Relaxed structures: NbCoAl

In NbCoAl, one Nb atom in 9 was replaced by Hf, Ta or W. All runs used one cell of 27 atoms, in which the atoms and the lattice relaxed.

NbCoAl (I4mm), spin-polarized, relaxed in HSE06 (doubtful):
{"group": "I4mm", "cell": {"a": 2.937, "c": 10.202}, "sites": [["Al", "2a", 0, 0, 0.3073], ["Co", "2a", 0, 0, 0.6652], ["Nb", "2a", 0, 0, 0.0008]]}

Hf substituting for Nb in NbCoAl (I4mm), 1 in 9, spin-polarized, relaxed in r2SCAN:
{"group": "I4mm", "cell": {"a": 8.73, "c": 10.159}, "sites": [["Al", "2a", 0, 0, 0.9714], ["Al", "8c", 0.1684, 0.1684, 0.4696], ["Al", "8d", 0, 0.3311, 0.9691], ["Co", "2a", 0, 0, 0.3341], ["Co", "8c", 0.1675, 0.1675, 0.8332], ["Co", "8d", 0, 0.3332, 0.3352], ["Hf", "2a", 0, 0, 0.6743], ["Nb", "8c", 0.1667, 0.1667, 0.1699], ["Nb", "8d", 0, 0.3389, 0.6679]]}

Hf substituting for Nb in NbCoAl (I4mm), 1 in 9, spin-polarized, relaxed in PBEsol:
{"group": "I4mm", "cell": {"a": 8.503, "c": 10.316}, "sites": [["Al", "2a", 0, 0, 0.971], ["Al", "8c", 0.1671, 0.1671, 0.4698], ["Al", "8d", 0, 0.332, 0.9688], ["Co", "2a", 0, 0, 0.3356], ["Co", "8c", 0.169, 0.169, 0.8356], ["Co", "8d", 0, 0.3324, 0.3359], ["Hf", "2a", 0, 0, 0.6798], ["Nb", "8c", 0.1665, 0.1665, 0.1668], ["Nb", "8d", 0, 0.34, 0.6664]]}

Hf substituting for Nb in NbCoAl (I4mm), 1 in 9, spin-polarized, relaxed in HSE06 (doubtful):
{"group": "I4mm", "cell": {"a": 8.845, "c": 10.224}, "sites": [["Al", "2a", 0, 0, 0.9731], ["Al", "8c", 0.1694, 0.1694, 0.4735], ["Al", "8d", 0, 0.3303, 0.9724], ["Co", "2a", 0, 0, 0.3344], ["Co", "8c", 0.1678, 0.1678, 0.8313], ["Co", "8d", 0, 0.3326, 0.3334], ["Hf", "2a", 0, 0, 0.6717], ["Nb", "8c", 0.1656, 0.1656, 0.1672], ["Nb", "8d", 0, 0.3392, 0.6674]]}

Ta substituting for Nb in NbCoAl (I4mm), 1 in 9, spin-polarized, relaxed in r2SCAN:
{"group": "I4mm", "cell": {"a": 8.694, "c": 10.146}, "sites": [["Al", "2a", 0, 0, 0.9708], ["Al", "8c", 0.1665, 0.1665, 0.4706], ["Al", "8d", 0, 0.333, 0.97], ["Co", "2a", 0, 0, 0.3334], ["Co", "8c", 0.1662, 0.1662, 0.8331], ["Co", "8d", 0, 0.3331, 0.3341], ["Nb", "8c", 0.1667, 0.1667, 0.1695], ["Nb", "8d", 0, 0.3339, 0.6688], ["Ta", "2a", 0, 0, 0.6714]]}

Ta substituting for Nb in NbCoAl (I4mm), 1 in 9, spin-polarized, relaxed in PBEsol:
{"group": "I4mm", "cell": {"a": 8.469, "c": 10.299}, "sites": [["Al", "2a", 0, 0, 0.9704], ["Al", "8c", 0.1662, 0.1662, 0.4709], ["Al", "8d", 0, 0.3332, 0.9695], ["Co", "2a", 0, 0, 0.3358], ["Co", "8c", 0.1666, 0.1666, 0.8351], ["Co", "8d", 0, 0.3325, 0.3358], ["Nb", "8c", 0.1662, 0.1662, 0.1669], ["Nb", "8d", 0, 0.335, 0.667], ["Ta", "2a", 0, 0, 0.6729]]}

Ta substituting for Nb in NbCoAl (I4mm), 1 in 9, spin-polarized, relaxed in HSE06 (doubtful):
{"group": "I4mm", "cell": {"a": 8.811, "c": 10.2}, "sites": [["Al", "2a", 0, 0, 0.9741], ["Al", "8c", 0.1667, 0.1667, 0.4741], ["Al", "8d", 0, 0.333, 0.9738], ["Co", "2a", 0, 0, 0.3318], ["Co", "8c", 0.1664, 0.1664, 0.8316], ["Co", "8d", 0, 0.3331, 0.3321], ["Nb", "8c", 0.1666, 0.1666, 0.1673], ["Nb", "8d", 0, 0.3334, 0.6674], ["Ta", "2a", 0, 0, 0.6684]]}

W substituting for Nb in NbCoAl (I4mm), 1 in 9, spin-polarized, relaxed in r2SCAN:
{"group": "I4mm", "cell": {"a": 8.672, "c": 10.125}, "sites": [["Al", "2a", 0, 0, 0.9711], ["Al", "8c", 0.1656, 0.1656, 0.4708], ["Al", "8d", 0, 0.3343, 0.9711], ["Co", "2a", 0, 0, 0.333], ["Co", "8c", 0.1648, 0.1648, 0.8334], ["Co", "8d", 0, 0.3338, 0.3329], ["Nb", "8c", 0.1668, 0.1668, 0.1696], ["Nb", "8d", 0, 0.3289, 0.6693], ["W", "2a", 0, 0, 0.6672]]}

W substituting for Nb in NbCoAl (I4mm), 1 in 9, spin-polarized, relaxed in PBEsol:
{"group": "I4mm", "cell": {"a": 8.443, "c": 10.288}, "sites": [["Al", "2a", 0, 0, 0.9721], ["Al", "8c", 0.1664, 0.1664, 0.4706], ["Al", "8d", 0, 0.3338, 0.9708], ["Co", "2a", 0, 0, 0.3364], ["Co", "8c", 0.1641, 0.1641, 0.8347], ["Co", "8d", 0, 0.3334, 0.3354], ["Nb", "8c", 0.1666, 0.1666, 0.1683], ["Nb", "8d", 0, 0.3289, 0.6672], ["W", "2a", 0, 0, 0.6631]]}

W substituting for Nb in NbCoAl (I4mm), 1 in 9, spin-polarized, relaxed in HSE06 (doubtful):
{"group": "I4mm", "cell": {"a": 8.792, "c": 10.163}, "sites": [["Al", "2a", 0, 0, 0.9755], ["Al", "8c", 0.1656, 0.1656, 0.4741], ["Al", "8d", 0, 0.3343, 0.9747], ["Co", "2a", 0, 0, 0.3312], ["Co", "8c", 0.1649, 0.1649, 0.8312], ["Co", "8d", 0, 0.3338, 0.3316], ["Nb", "8c", 0.1666, 0.1666, 0.1676], ["Nb", "8d", 0, 0.3295, 0.6675], ["W", "2a", 0, 0, 0.6667]]}
